Relaxed structures from a DFT study of O on P's site in AlP (F-43m); O relaxed off the site

They can include metastable forms, forms that only their symmetry keeps from distorting, and reference structures, such as a clean host or a free molecule. Many lattices were held, and may come from another functional.

A supercell with the defect (32 Al, 1 O and 31 P atoms, charge +1), relaxed in r2SCAN:
64
Lattice="0 10.945 0 -10.945 0 0 0 0 10.945" pbc="T T T"
Al -5.468 0.004 0.031
Al -10.941 5.478 0.031
Al -2.715 8.231 0.003
Al -10.826 0.119 0.282
P -4.089 1.368 1.37
P -1.273 4.002 1.379
P -6.8 4.145 1.384
P -9.578 6.856 1.37
P -4.082 6.864 1.391
P -1.354 9.592 1.403
P -6.944 9.673 1.379
O -9.87 1.075 1.663
Al -8.49 0.119 2.619
Al -10.827 2.456 2.619
Al -5.468 2.707 2.734
Al -2.697 5.42 2.73
Al -8.239 5.478 2.734
Al -5.525 8.248 2.73
Al -0.021 8.189 2.759
Al -2.757 10.924 2.759
P -6.944 1.359 4.01
P -9.587 4.002 4.01
P -1.354 1.335 4.091
P -4.107 4.087 4.094
P -6.859 6.838 4.094
P -1.378 6.811 4.115
P -9.611 9.592 4.091
P -4.134 9.568 4.115
Al -5.525 0.008 5.435
Al -10.937 5.42 5.435
Al -8.206 2.74 5.452
Al -2.715 2.734 5.452
Al -5.463 5.482 5.453
Al -8.211 8.231 5.452
Al -2.743 8.203 5.48
Al -0.021 10.924 5.494
P -4.082 1.347 6.819
P -9.578 1.368 6.827
P -6.836 4.11 6.82
P -1.356 4.087 6.845
P -4.107 6.838 6.845
P -9.598 6.864 6.819
P -6.859 9.589 6.845
P -1.378 9.568 6.872
Al -8.239 0.004 8.205
Al -10.941 2.707 8.205
Al -5.42 2.758 8.157
Al -8.188 5.525 8.157
Al -2.716 5.483 8.2
Al -5.463 8.23 8.2
Al -2.697 0.008 8.263
Al -10.937 8.248 8.263
P -6.8 1.354 9.537
P -9.592 4.145 9.537
P -4.083 4.11 9.573
P -1.356 6.838 9.596
P -6.836 6.862 9.573
P -4.107 9.589 9.596
P -1.273 1.359 9.681
P -9.587 9.673 9.681
Al -7.893 3.053 10.63
Al -2.715 2.74 10.943
Al -5.42 5.525 10.925
Al -8.206 8.231 10.943

A supercell with the defect (108 Al, 1 O and 107 P atoms, charge +1), relaxed in r2SCAN:
216
Lattice="0 16.4175 0 -16.4175 0 0 0 0 16.4175" pbc="T T T"
Al -10.942 0 0.027
Al -5.47 0.001 0.008
Al -2.724 2.731 0.006
Al -5.461 5.47 0.003
Al 0 5.475 0.027
Al -2.732 8.202 0.005
Al 0.001 10.947 0.008
Al -10.948 10.957 0.003
Al -5.463 10.955 0.004
Al -13.687 13.693 0.006
Al -8.216 13.685 0.005
Al -2.72 13.698 0.009
Al -16.3 0.117 0.288
P -9.568 1.372 1.365
P -4.097 1.362 1.374
P -1.264 3.989 1.375
P -12.276 4.142 1.382
P -6.835 4.103 1.369
P -15.045 6.849 1.365
P -4.066 6.803 1.376
P -9.561 6.857 1.374
P -12.315 9.582 1.369
P -6.832 9.585 1.375
P -1.368 9.575 1.37
P -15.055 12.321 1.374
P -4.093 12.325 1.374
P -9.615 12.352 1.376
P -6.842 15.049 1.37
P -1.354 15.063 1.405
P -12.428 15.154 1.375
O -15.345 1.073 1.664
Al -13.968 0.117 2.619
Al -16.3 2.449 2.619
Al -8.206 -0.002 2.738
Al -10.942 2.709 2.737
Al -5.47 2.728 2.735
Al -2.677 5.408 2.73
Al -13.708 5.475 2.737
Al -8.207 5.464 2.736
Al -10.954 8.21 2.736
Al -5.459 8.189 2.732
Al -0.002 8.212 2.738
Al -13.689 10.948 2.735
Al -2.743 10.936 2.739
Al -8.229 10.959 2.732
Al -11.01 13.741 2.729
Al -5.482 13.674 2.739
Al -0.024 13.657 2.76
Al -2.761 16.394 2.76
P -12.428 1.362 4
P -15.056 3.989 4
P -1.354 1.332 4.091
P -6.842 1.367 4.105
P -9.59 4.095 4.097
P -4.091 4.091 4.095
P -12.322 6.827 4.097
P -6.84 6.832 4.101
P -1.355 6.819 4.092
P -15.051 9.575 4.105
P -9.586 9.578 4.101
P -4.106 9.564 4.106
P -12.327 12.326 4.095
P -6.854 12.312 4.106
P -1.384 12.294 4.121
P -4.124 15.033 4.121
P -15.086 15.063 4.091
P -9.599 15.062 4.092
Al -11.01 0.007 5.413
Al -16.41 5.408 5.413
Al -13.687 2.731 5.461
Al -8.216 2.732 5.469
Al -2.72 2.728 5.456
Al -10.95 5.468 5.471
Al -5.464 5.465 5.464
Al -13.686 8.202 5.469
Al -8.209 8.209 5.466
Al -2.73 8.192 5.467
Al -5.479 10.939 5.471
Al -0.003 10.936 5.48
Al -10.953 10.954 5.464
Al -13.69 13.698 5.456
Al -8.226 13.687 5.467
Al -2.749 13.669 5.486
Al -5.482 16.415 5.48
Al -0.024 16.394 5.497
P -15.055 1.362 6.834
P -9.615 1.36 6.803
P -4.093 1.363 6.829
P -12.321 4.097 6.83
P -6.838 4.097 6.832
P -1.359 4.091 6.828
P -15.057 6.803 6.803
P -9.579 6.839 6.832
P -4.101 6.832 6.838
P -12.32 9.58 6.832
P -6.845 9.573 6.84
P -1.369 9.564 6.842
P -15.055 12.325 6.829
P -9.586 12.316 6.838
P -6.854 15.048 6.842
P -12.327 15.059 6.828
P -4.114 12.303 6.851
P -1.384 15.033 6.86
Al -13.689 0.001 8.207
Al -8.229 0.005 8.195
Al -10.948 2.733 8.197
Al -5.463 2.732 8.2
Al 0.001 2.728 8.207
Al -13.684 5.47 8.197
Al -8.202 5.473 8.198
Al -2.728 5.465 8.2
Al -16.413 8.189 8.195
Al -10.944 8.215 8.198
Al -5.469 8.207 8.205
Al -8.211 10.949 8.205
Al -2.735 10.939 8.215
Al -13.685 10.955 8.2
Al -10.953 13.69 8.2
Al -5.479 13.683 8.215
Al -0.003 13.674 8.218
Al -2.743 16.415 8.218
P -12.315 1.368 9.572
P -6.832 1.361 9.569
P -1.368 1.367 9.579
P -15.049 4.103 9.572
P -9.573 4.102 9.564
P -4.095 4.097 9.575
P -12.316 6.845 9.564
P -6.837 6.839 9.573
P -1.364 6.832 9.576
P -15.056 9.585 9.569
P -9.579 9.581 9.573
P -4.104 9.573 9.581
P -12.32 12.323 9.575
P -6.845 12.314 9.581
P -1.369 12.312 9.59
P -15.051 15.049 9.579
P -4.106 15.048 9.59
P -9.586 15.053 9.576
Al -10.954 0.001 10.944
Al -0.002 -0.002 10.942
Al -13.677 2.741 10.932
Al -8.193 2.741 10.929
Al -10.933 5.485 10.925
Al -5.462 5.473 10.939
Al 0.001 5.464 10.944
Al -13.677 8.225 10.929
Al -8.201 8.216 10.938
Al -2.729 8.209 10.946
Al -5.469 10.949 10.947
Al -10.944 10.956 10.939
Al -8.209 13.689 10.946
Al -5.459 0.005 10.965
Al -2.732 2.732 10.952
Al -16.413 10.959 10.965
Al -13.686 13.685 10.952
Al -2.73 13.687 10.962
P -15.045 1.372 12.305
P -9.561 1.363 12.297
P -12.304 4.114 12.297
P -6.827 4.102 12.31
P -1.361 4.095 12.327
P -9.571 6.847 12.307
P -4.096 6.839 12.315
P -15.055 6.857 12.297
P -12.316 9.591 12.31
P -6.837 9.581 12.316
P -1.364 9.578 12.322
P -9.579 12.322 12.315
P -4.101 12.316 12.323
P -12.322 15.057 12.327
P -6.84 15.053 12.322
P -1.355 15.062 12.336
P -4.066 1.36 12.352
P -15.057 12.351 12.352
Al -10.899 2.761 13.636
Al -13.656 5.518 13.636
Al -13.708 0 13.679
Al -8.207 0.001 13.69
Al -2.677 0.007 13.746
Al -5.461 2.733 13.684
Al 0 2.709 13.679
Al -8.188 5.485 13.669
Al -2.734 5.468 13.686
Al -10.933 8.23 13.669
Al -5.462 8.215 13.681
Al 0.001 8.21 13.69
Al -13.684 10.957 13.684
Al -8.202 10.956 13.681
Al -2.728 10.954 13.689
Al -16.41 13.741 13.746
Al -10.95 13.684 13.686
Al -5.464 13.69 13.689
P -12.276 1.355 15.012
P -15.063 4.142 15.012
P -9.561 4.114 15.041
P -12.304 6.857 15.041
P -6.835 1.368 15.051
P -4.093 4.097 15.058
P -6.827 6.845 15.053
P -1.361 6.827 15.059
P -15.049 9.582 15.051
P -9.573 9.591 15.053
P -4.095 9.58 15.057
P -12.321 12.325 15.058
P -6.838 12.323 15.057
P -1.359 12.326 15.064
P -9.59 15.057 15.059
P -4.091 15.059 15.064
P -1.264 1.362 15.165
P -15.056 15.154 15.165
Al -13.37 3.047 16.107
Al -8.195 2.74 16.414
Al -10.899 5.518 16.393
Al -13.677 8.222 16.414
Al -8.193 8.225 16.413

A supercell with the defect (32 Al, 1 O and 31 P atoms, charge +1), relaxed in HSE06 with r2SCAN's correction to the forces for the k-mesh:
64
Lattice="0 10.9393 0 -10.9393 0 0 0 0 10.9393" pbc="T T T"
Al -5.465 0.004 0.032
Al -10.936 5.475 0.032
Al -2.713 8.227 0.003
Al -10.821 0.118 0.285
P -4.086 1.367 1.369
P -1.272 3.998 1.379
P -6.793 4.147 1.384
P -9.573 6.854 1.369
P -4.078 6.862 1.391
P -1.354 9.586 1.404
P -6.942 9.668 1.38
O -9.865 1.075 1.661
Al -8.488 0.118 2.618
Al -10.822 2.451 2.618
Al -5.465 2.704 2.732
Al -2.696 5.416 2.728
Al -8.236 5.475 2.732
Al -5.524 8.244 2.728
Al -0.023 8.183 2.759
Al -2.757 10.917 2.759
P -6.942 1.357 4.007
P -9.583 3.998 4.007
P -1.354 1.333 4.09
P -4.106 4.084 4.091
P -6.856 6.834 4.091
P -1.378 6.806 4.114
P -9.607 9.586 4.09
P -4.134 9.562 4.114
Al -5.524 0.009 5.432
Al -8.201 2.739 5.449
Al -2.713 2.733 5.449
Al -10.931 5.416 5.432
Al -8.206 8.227 5.449
Al -5.46 5.48 5.45
Al -2.742 8.198 5.478
Al -0.023 10.917 5.493
P -4.078 1.346 6.814
P -9.573 1.367 6.822
P -6.832 4.108 6.817
P -1.356 4.084 6.842
P -4.105 6.834 6.841
P -9.594 6.862 6.814
P -6.856 9.584 6.842
P -1.378 9.562 6.87
Al -8.236 0.004 8.201
Al -10.936 2.704 8.201
Al -5.415 2.756 8.151
Al -8.184 5.525 8.151
Al -2.714 5.48 8.196
Al -5.46 8.225 8.196
Al -2.696 0.009 8.26
Al -10.931 8.244 8.26
P -6.793 1.353 9.529
P -9.587 4.147 9.529
P -4.082 4.108 9.568
P -1.356 6.834 9.591
P -6.832 6.858 9.568
P -4.106 9.584 9.591
P -1.271 1.357 9.678
P -9.583 9.668 9.678
Al -7.878 3.062 10.614
Al -2.713 2.739 10.937
Al -5.415 5.525 10.92
Al -8.201 8.227 10.937

A supercell with the defect (32 Al, 1 O and 31 P atoms, charge +1), relaxed in PBEsol with r2SCAN's correction to the forces for the k-mesh:
64
Lattice="0 10.9427 0 -10.9427 0 0 0 0 10.9427" pbc="T T T"
Al -5.466 0.002 0.034
Al -10.941 5.478 0.034
Al -2.713 8.23 0.002
Al -10.82 0.123 0.282
P -4.085 1.368 1.369
P -1.271 3.999 1.382
P -6.797 4.147 1.391
P -9.575 6.858 1.369
P -4.079 6.864 1.392
P -1.352 9.592 1.401
P -6.944 9.672 1.383
O -9.859 1.084 1.653
Al -8.488 0.123 2.614
Al -10.82 2.455 2.614
Al -5.466 2.703 2.735
Al -2.697 5.417 2.728
Al -8.24 5.478 2.735
Al -5.526 8.247 2.727
Al -0.022 8.187 2.759
Al -2.756 10.921 2.759
P -6.944 1.355 4.008
P -9.588 3.999 4.008
P -1.352 1.336 4.088
P -4.108 4.086 4.093
P -6.857 6.836 4.093
P -1.379 6.808 4.116
P -9.607 9.592 4.088
P -4.135 9.564 4.116
Al -5.526 0.01 5.433
Al -2.713 2.736 5.45
Al -10.933 5.417 5.433
Al -8.208 8.23 5.45
Al -8.203 2.741 5.45
Al -5.462 5.481 5.453
Al -2.742 8.201 5.479
Al -0.022 10.921 5.493
P -4.079 1.345 6.816
P -9.575 1.368 6.822
P -6.835 4.109 6.821
P -1.356 4.086 6.844
P -4.107 6.836 6.844
P -9.598 6.864 6.816
P -6.857 9.587 6.844
P -1.379 9.564 6.872
Al -8.24 0.002 8.202
Al -10.941 2.703 8.202
Al -5.42 2.755 8.157
Al -8.188 5.523 8.157
Al -2.716 5.481 8.199
Al -5.462 8.227 8.199
Al -2.697 0.01 8.263
Al -10.933 8.247 8.263
P -6.797 1.346 9.533
P -9.597 4.147 9.533
P -4.084 4.109 9.571
P -1.356 6.836 9.594
P -6.835 6.859 9.571
P -4.108 9.587 9.594
P -1.271 1.355 9.681
P -9.588 9.672 9.681
Al -7.896 3.048 10.632
Al -2.714 2.741 10.939
Al -5.42 5.523 10.924
Al -8.203 8.23 10.939
